Relaxed structures: Mg2Cd3ZnS6

A uniaxial stress strained Mg2Cd3ZnS6 along [001]. Positive strain is tensile. Indices refer to the conventional cell of the ordered crystal (P2/m). On the tetragonal axes of the simpler crystal in which Mg and Zn aren't told apart, [001] is of the type <201>. The atoms and the rest of the lattice relaxed, so that the only stress is the imposed one.

Mg2Cd3ZnS6 (P2/m), -1% uniaxial strain along [001], relaxed in r2SCAN (VASP):
{"group": "P2/m", "cell": {"a": 6.574, "b": 3.789, "c": 9.203, "beta": 90.44}, "sites": [["Cd", "1a", 0, 0, 0], ["Cd", "2m", 0.3371, 0, 0.6704], ["Mg", "2n", 0.1778, 0.5, 0.3388], ["S", "1c", 0, 0, 0.5], ["S", "1h", 0.5, 0.5, 0.5], ["S", "2m", 0.311, 0, 0.1752], ["S", "2n", 0.2054, 0.5, 0.8474], ["Zn", "1e", 0.5, 0.5, 0]]}

Mg2Cd3ZnS6 (P2/m), -1% uniaxial strain along [001], relaxed in PBEsol (VASP):
{"group": "P2/m", "cell": {"a": 6.491, "b": 3.759, "c": 9.076, "beta": 90.19}, "sites": [["Cd", "1a", 0, 0, 0], ["Cd", "2m", 0.3352, 0, 0.6678], ["Mg", "2n", 0.169, 0.5, 0.3325], ["S", "1c", 0, 0, 0.5], ["S", "1h", 0.5, 0.5, 0.5], ["S", "2m", 0.3291, 0, 0.165], ["S", "2n", 0.1857, 0.5, 0.8404], ["Zn", "1e", 0.5, 0.5, 0]]}

Mg2Cd3ZnS6 (P2/m), -2% uniaxial strain along [001], relaxed in r2SCAN (VASP):
{"group": "P2/m", "cell": {"a": 6.58, "b": 3.799, "c": 9.11, "beta": 90.4}, "sites": [["Cd", "1a", 0, 0, 0], ["Cd", "2m", 0.3367, 0, 0.6698], ["Mg", "2n", 0.1763, 0.5, 0.3375], ["S", "1c", 0, 0, 0.5], ["S", "1h", 0.5, 0.5, 0.5], ["S", "2m", 0.3144, 0, 0.1734], ["S", "2n", 0.2016, 0.5, 0.846], ["Zn", "1e", 0.5, 0.5, 0]]}

Mg2Cd3ZnS6 (P2/m), -2% uniaxial strain along [001], relaxed in PBEsol (VASP):
{"group": "P2/m", "cell": {"a": 6.51, "b": 3.769, "c": 8.984, "beta": 90.14}, "sites": [["Cd", "1a", 0, 0, 0], ["Cd", "2m", 0.335, 0, 0.6676], ["Mg", "2n", 0.1685, 0.5, 0.3322], ["S", "1c", 0, 0, 0.5], ["S", "1h", 0.5, 0.5, 0.5], ["S", "2m", 0.3311, 0, 0.1642], ["S", "2n", 0.183, 0.5, 0.8395], ["Zn", "1e", 0.5, 0.5, 0]]}

Mg2Cd3ZnS6 (P2/m), -3% uniaxial strain along [001], relaxed in r2SCAN (VASP) (doubtful: the cell's symmetry or starting geometry may have kept it from a lower structure):
{"group": "P2/m", "cell": {"a": 6.565, "b": 3.803, "c": 9.017, "beta": 90.22}, "sites": [["Cd", "1a", 0, 0, 0], ["Cd", "2m", 0.3353, 0, 0.6681], ["Mg", "2n", 0.1702, 0.5, 0.3336], ["S", "1c", 0, 0, 0.5], ["S", "1h", 0.5, 0.5, 0.5], ["S", "2m", 0.3274, 0, 0.167], ["S", "2n", 0.1848, 0.5, 0.8401], ["Zn", "1e", 0.5, 0.5, 0]]}

Mg2Cd3ZnS6 (P2/m), -3% uniaxial strain along [001], relaxed in PBEsol (VASP):
{"group": "P2/m", "cell": {"a": 6.53, "b": 3.78, "c": 8.892, "beta": 90.13}, "sites": [["Cd", "1a", 0, 0, 0], ["Cd", "2m", 0.3348, 0, 0.6675], ["Mg", "2n", 0.1683, 0.5, 0.3321], ["S", "1c", 0, 0, 0.5], ["S", "1h", 0.5, 0.5, 0.5], ["S", "2m", 0.3319, 0, 0.1638], ["S", "2n", 0.1818, 0.5, 0.8391], ["Zn", "1e", 0.5, 0.5, 0]]}

Mg2Cd3ZnS6 (P2/m), -3% uniaxial strain along [001], other dimensions held, relaxed in r2SCAN (VASP) (doubtful: the cell's symmetry or starting geometry may have kept it from a lower structure):
{"group": "P2/m", "cell": {"a": 6.568, "b": 3.778, "c": 9.017, "beta": 90.47}, "sites": [["Cd", "1a", 0, 0, 0], ["Cd", "2m", 0.3349, 0, 0.6679], ["Mg", "2n", 0.1687, 0.5, 0.333], ["S", "1c", 0, 0, 0.5], ["S", "1h", 0.5, 0.5, 0.5], ["S", "2m", 0.3312, 0, 0.1651], ["S", "2n", 0.1792, 0.5, 0.8382], ["Zn", "1e", 0.5, 0.5, 0]]}

Mg2Cd3ZnS6 (P2/m), -3% uniaxial strain along [001], other dimensions held, relaxed in PBEsol (VASP):
{"group": "P2/m", "cell": {"a": 6.478, "b": 3.75, "c": 8.892, "beta": 90.25}, "sites": [["Cd", "1a", 0, 0, 0], ["Cd", "2m", 0.3346, 0, 0.6673], ["Mg", "2n", 0.1676, 0.5, 0.3317], ["S", "1c", 0, 0, 0.5], ["S", "1h", 0.5, 0.5, 0.5], ["S", "2m", 0.3338, 0, 0.1631], ["S", "2n", 0.1791, 0.5, 0.8383], ["Zn", "1e", 0.5, 0.5, 0]]}
